Relaxed structures: Sr2NiTeO6

In Sr2NiTeO6, every Ni atom was replaced by Mn, Fe, Co or Pt. Each began in the structure of Sr2NiTeO6, and the atoms and the lattice relaxed within its symmetry.

Sr2PtTeO6 (I4/m), unstable to distortion according to a learned potential, relaxed in PBEsol:
{"group": "I4/m", "cell": {"a": 5.683, "c": 8.268}, "sites": [["O", "4e", 0, 0, 0.2485], ["O", "8h", 0.1903, 0.3033, 0], ["Pt", "2a", 0, 0, 0], ["Sr", "4d", 0, 0.5, 0.25], ["Te", "2b", 0, 0, 0.5]]}

Sr2PtTeO6 (I4/m), held on the lattice of Sr2NiTeO6, relaxed in PBEsol:
{"group": "I4/m", "cell": {"a": 5.507, "c": 8.065}, "sites": [["O", "4e", 0, 0, 0.2497], ["O", "8h", 0.1862, 0.3093, 0], ["Pt", "2a", 0, 0, 0], ["Sr", "4d", 0, 0.5, 0.25], ["Te", "2b", 0, 0, 0.5]]}
